Sr2Ag2Pd2ZnGe3 (P-4m2)

Sr2Ag2Pd2ZnGe3 was derived from Sr2Pd4ZnSi3 (P-4m2) by replacing Si by Ge, then making a 1 + 1 superlattice of Pd and Ag (110) planes (on the ordered crystal's own axes).

Method
r2SCAN: meta-GGA DFT (our DFT code), gave the structure
HSE06: hybrid DFT (our DFT code), relaxed for itself
PBEsol: plane-wave DFT (our DFT code), relaxed for itself
PET-OMAD-S: machine-learned potential, relaxed for itself

Computing times, on virtual CPUs of a shared AMD EPYC server
Method | k-points | One run
r2SCAN (our DFT code) | 7×7×3 | 85 s on 1 CPU
r2SCAN (VASP) | 7×7×3 | not given
PBEsol (our DFT code) | 7×7×3 | 46 s on 1 CPU
revTPSS (VASP) | 7×7×3 | not given
HSE06 (our DFT code) | 7×7×3 | 1.8 min on 6 CPUs
HSE03 (our DFT code) | 7×7×3 | 1.8 min on 6 CPUs
PET-OMAD-S | n/a | under 1 s on 1 CPU
One run is the wall time to compute the 10-atom cell from scratch, at fixed geometry with those k-points, plus any analysis of its bands, orbitals and charges, which differs between methods.

HSE06 tends to make a metal's bands too wide and its moments too large, so a GGA is often nearer to measurement. The density of states is a broadened average over interpolated bands, and can be 20% or more from the value at the Fermi level itself.

Properties
Property | r2SCAN | HSE06 | PBEsol | PET-OMAD-S
Formation energy (eV/atom) | −0.519 | −0.531 | −0.523 | −0.529
Volume per atom (Å³) | 20.60 | 20.82 | 20.05 | 20.02
Bulk modulus (GPa) | n/a | n/a | n/a | 81
Density of states within 0.4 eV of E_F (states/eV per atom) | 0.42 | 0.37 | 0.44 | n/a

It has no band gap in r2SCAN. It has none in HSE06 or HSE03 either.

Stability
At 0 K, PET-OMAD-S finds no imaginary vibration in a supercell of 40 atoms.

Structure
The crystal is tetragonal (P-4m2). Its primitive cell in POSCAR format:
Sr2Ag2Pd2ZnGe3
1.0
0 -3.1626 -3.1626
0 -3.1626 3.1626
-10.2999 0 0
Ge Zn Sr Ag Pd
3 1 2 2 2
Direct
0 0 0.5
0.5 0 0.8538
0 0.5 0.1462
0.5 0.5 0.5
0.5 0 0.2521
0 0.5 0.7479
0 0 0
0.5 0.5 0
0.5 0 0.6135
0 0.5 0.3865